Computed properties of Sr4CaTe5 (R-3m)

This crystal was built from Ba4CaTe5 (R-3m) by replacing Ba by Sr.

How was it computed?
The geometry is from r2SCAN (VASP, 520 eV cutoff) under symmetry constraints. Single-point runs followed with G0W0@HSE06 (VASP). Values from PBEsol (VASP) follow a separate relaxation.

Computing times, on virtual CPUs of a shared Intel Xeon server
Method | k-points | One run
r2SCAN (VASP) | 6×6×6 | 2.2 min on 8 CPUs
PBEsol (VASP) | 6×6×6 | 78 s on 6 CPUs
TM (VASP) | 6×6×6 | 45 min on 2 CPUs
B1WC (VASP) | 3×3×3 | 3.6 min on 16 CPUs
HSE06 (VASP) | 3×3×3 | 4.1 min on 16 CPUs
G0W0@HSE06 (VASP) | 2×2×2 | 22 min on 16 CPUs
evGW@r2SCAN (VASP) | 2×2×2 | 9.1 min on 16 CPUs
One run is the wall time to compute the 10-atom cell from scratch, at fixed geometry with those k-points, plus any analysis of its bands, orbitals and charges, which differs between methods.

The G0W0@HSE06 gap is rough, as its basis and k-mesh aren't fully converged. Spin-orbit coupling is left out of the properties listed below, though the crystal holds Te.

Where are the atoms?
{"space_group": "R-3m (No. 166, hexagonal axes)", "abc_angstrom": [4.7, 4.7, 57.588], "angles": [90, 90, 120], "sites": [["Ca", "3a", 0, 0, 0], ["Te", "3b", 0, 0, 0.5], ["Te", "6c", 0, 0, 0.0988], ["Te", "6c", 0, 0, 0.3025], ["Sr", "6c", 0, 0, 0.2006], ["Sr", "6c", 0, 0, 0.3983]]}

What does the calculation predict?
Property | r2SCAN | G0W0@HSE06 | PBEsol
Band gap (eV) | 2.10 | 2.77 | 1.49
Formation energy (eV/atom) | −2.013 | n/a | −1.714
Volume per atom (Å³) | 36.72 | n/a | 35.17
Harmonic-mean electron mass (m_e) | 0.358 | n/a | 0.334
Harmonic-mean hole mass (m_e) | 0.38 | n/a | 0.32

In r2SCAN the gap is indirect; the valence edge is mainly Te p; the conduction edge is mainly Sr d. evGW@r2SCAN tends to overestimate gaps. The self-consistent evGW@r2SCAN in the program VASP gives a band gap of 2.96 eV.

What is known of its stability?
At 0 K, the machine-learned potential SevenNet-l3i5 finds no imaginary vibration in a supercell of 40 atoms.